Crystal record: Ti3Pt2NiSi3 (P3m1)

The starting structure is that of TiPtSi (F-43m), with 1/3 of the Pt replaced by Ni in one ordered arrangement.

Structure relaxed by r2SCAN in the program VASP. Also run on that structure: the hybrid HSE06 (Quantum ESPRESSO). Relaxed separately: PBEsol (VASP).

Computing times, on virtual CPUs of a shared AMD EPYC server
Method | k-points | One run
r2SCAN (VASP) | 7×7×3 | not given
r2SCAN (GPAW) | 7×7×3 | 11 min on 2 CPUs
PBEsol (VASP) | 7×7×3 | not given
LAK (VASP) | 7×7×3 | not given
B3PW91 (VASP) | 4×4×1 | not given
HSE06 (Quantum ESPRESSO) | 4×4×1 | not given
One run is the wall time to compute the 9-atom cell from scratch, at fixed geometry with those k-points, plus any analysis of its bands, orbitals and charges, which differs between methods.

The properties listed below are for a state with no moment on Ni. Spin-orbit coupling is left out of the properties listed below, though the crystal holds Pt. A review of the runs doubts the harmonic-mean electron mass from LDA (GPAW), as the result may have an error that comes from the set-up or the analysis.

The crystal is trigonal, P3m1 (No. 156), with a = 4.079 Å, c = 10.000 Å. Its sites are Si 1a (0, 0, 0.9917), 1c (2/3, 1/3, 0.3327), 1b (1/3, 2/3, 0.6782); Ti 1b (1/3, 2/3, 0.1542), 1a (0, 0, 0.5000), 1c (2/3, 1/3, 0.8432); Ni 1b (1/3, 2/3, 0.9160); Pt 1a (0, 0, 0.2457), 1c (2/3, 1/3, 0.5882).

At 0 K, the machine-learned potential PET-OMat-S finds no imaginary vibration in a supercell of 36 atoms.

Band gap (eV): r2SCAN gives 1.01, HSE06 gives 1.35, PBEsol gives 0.91
Formation energy (eV/atom): r2SCAN gives −0.959, PBEsol gives −0.911
Volume per atom (Å³): r2SCAN gives 16.01, PBEsol gives 15.77
Harmonic-mean electron mass (m_e): r2SCAN gives 1.914, PBEsol gives 1.839
Harmonic-mean hole mass (m_e): r2SCAN gives 2.05, PBEsol gives 1.88

In r2SCAN the gap is indirect; the valence edge is mainly Ti d; the conduction edge is mainly Ti d and Ni d. AK13 in the program VASP disagrees on the harmonic-mean electron mass, giving 0.577 m_e. LDA in the program GPAW disagrees on the harmonic-mean electron mass, giving 0.821 m_e.